Relaxed structures: MgO

Hydrostatic pressure was applied to MgO. The atoms and the lattice relaxed at each pressure.

MgO (Fm-3m), at 5 GPa, relaxed in PBEsol (VASP):
{"group": "Fm-3m", "cell": {"a": 4.169}, "sites": [["Mg", "4a", 0, 0, 0], ["O", "4b", 0, 0, 0.5]]}

MgO (Fm-3m), at 5 GPa, relaxed in PBE (Quantum ESPRESSO):
{"group": "Fm-3m", "cell": {"a": 4.206}, "sites": [["Mg", "4a", 0, 0, 0], ["O", "4b", 0, 0, 0.5]]}

MgO (Fm-3m), at 5 GPa, relaxed in r2SCAN (our DFT code):
{"group": "Fm-3m", "cell": {"a": 4.165}, "sites": [["Mg", "4a", 0, 0, 0], ["O", "4b", 0, 0, 0.5]]}

MgO (Fm-3m), at 10 GPa, relaxed in PBEsol (VASP):
{"group": "Fm-3m", "cell": {"a": 4.133}, "sites": [["Mg", "4a", 0, 0, 0], ["O", "4b", 0, 0, 0.5]]}

MgO (Fm-3m), at 10 GPa, relaxed in PBE (Quantum ESPRESSO):
{"group": "Fm-3m", "cell": {"a": 4.167}, "sites": [["Mg", "4a", 0, 0, 0], ["O", "4b", 0, 0, 0.5]]}

MgO (Fm-3m), at 10 GPa, relaxed in r2SCAN (our DFT code):
{"group": "Fm-3m", "cell": {"a": 4.13}, "sites": [["Mg", "4a", 0, 0, 0], ["O", "4b", 0, 0, 0.5]]}

MgO (Fm-3m), at 20 GPa, relaxed in PBEsol (VASP):
{"group": "Fm-3m", "cell": {"a": 4.071}, "sites": [["Mg", "4a", 0, 0, 0], ["O", "4b", 0, 0, 0.5]]}

MgO (Fm-3m), at 20 GPa, relaxed in PBE (Quantum ESPRESSO):
{"group": "Fm-3m", "cell": {"a": 4.101}, "sites": [["Mg", "4a", 0, 0, 0], ["O", "4b", 0, 0, 0.5]]}

MgO (Fm-3m), at 20 GPa, relaxed in r2SCAN (our DFT code):
{"group": "Fm-3m", "cell": {"a": 4.069}, "sites": [["Mg", "4a", 0, 0, 0], ["O", "4b", 0, 0, 0.5]]}
